Monoclinic V5Bi3O14 from first principles

The starting structure is that of Tl3V5O14 (P31m), with Tl replaced by Bi.

VASP relaxed the atoms and the lattice in PBE+U, with PBE PAW potentials (O, V_pv, Bi), a 520 eV cutoff, Gaussian smearing of 0.05 eV, U = 3.25 eV on V d and 3×3×4 k-points along the computed cell's own vectors. r2SCAN was run once at that geometry, with no U, from the same starting spins. The spins are collinear and spin–orbit coupling is left out, so no moment has an orbital part. An atom's moment is the part within a sphere round it, so the atoms' moments needn't add up to the cell's. In a test, such moments on V to Ni lay typically 0.2 to 0.4 μB from measured ordered moments. In a test, a search of spin orders like the one below ended with antiparallel spins for three in four known antiferromagnets, and with parallel ones for seven in eight ferromagnets.

Computing times, on virtual CPUs of a shared Intel Xeon server
Method | k-points | Work | Runs | Total CPU time
PBE+U (VASP) | 3×3×4 | 1 cell of 22 atoms, relaxed | 34 | 13 h
r2SCAN (VASP) | 3×3×4 | 1 cell of 22 atoms, fixed geometry | 1 | 52 min
A total includes any relaxation, mostly from another method's geometry, and further runs for band edges, spin states, other properties or references, whose cells and meshes can differ.

A machine-learned potential finds that the relaxed structure, once disturbed, distorts and gains about 92 meV per atom or more. In a metal, r2SCAN tends to overstate moments. The PBE+U formation energy is against the pure elements, each relaxed by the same method but with no U on V. It includes the fitted corrections of Wang et al. (2021) that the Materials Project uses: −0.687 eV for each O and −1.700 eV for each V. In a test on known compounds, such values lay typically 0.05 eV per atom from measured enthalpies, and over 0.18 in one case of ten. It doesn't show whether the crystal is stable against other compounds.

The crystal is monoclinic, Cm (No. 8), with a = 9.221 Å, b = 14.685 Å, c = 5.231 Å, β = 98.4°. These and the sites are of the conventional cell, and the computed one has 22 atoms.

Element | Site | Position | Spin moment in PBE+U (μB) | Spin moment in r2SCAN (μB)
O | 4b | 0.0318, 0.3394, 0.0661 | −0.07 | −0.05
O | 4b | 0.1758, 0.1030, 0.9998 | 0.07 | 0.08
O | 2a | 0.7834, 0, 0.0564 | −0.09 | −0.11
O | 4b | 0.4066, 0.3998, 0.6388 | −0.01 | −0.01
O | 2a | 0.1257, 0, 0.4835 | 0.02 | 0.02
O | 4b | 0.3147, 0.1288, 0.5478 | −0.03 | −0.02
O | 4b | 0.0874, 0.2382, 0.5652 | −0.01 | −0.01
O | 4b | 0.1292, 0.4125, 0.5706 | −0.03 | −0.02
V | 4b | 0.4965, 0.1627, 0.7231 | 1.46 | 1.36
V | 2a | 0.7832, 0, 0.7360 | 1.02 | 0.97
V | 4b | 0.1174, 0.1128, 0.6748 | −0.98 | −0.92
Bi | 4b | 0.2380, 0.3179, 0.3413 | 0.05 | 0.06
Bi | 2a | 0.3131, 0, 0.2694 | 0.00 | −0.01

Net spin moment of the 22-atom cell: PBE+U gives 2.00 μB, r2SCAN gives 2.00 μB
Formation energy: PBE+U gives −2.102 eV/atom
Volume: PBE+U gives 15.93 Å³ per atom

In PBE+U the state given has antiparallel spins that don't cancel, and no gap or one of under 0.1 eV. Its spins started with sizes of 3 μB on V. The crystal was first relaxed from a start with parallel spins, and two other patterns of signs were then tried at that geometry. The lower lay 22 meV per atom of V below the first state, so it was relaxed in its turn and is the one given. The first had parallel spins, with a net moment of 6.00 μB for this cell. An order that wasn't tried may lie lower. The relaxation kept the symmetry of the atoms and their starting spins. Any distortions of under 0.02 Å were then averaged out. The crystal started in the space group P31m and ended in Cm. That change may belong to this one state at 0 K, and need not be seen in a sample.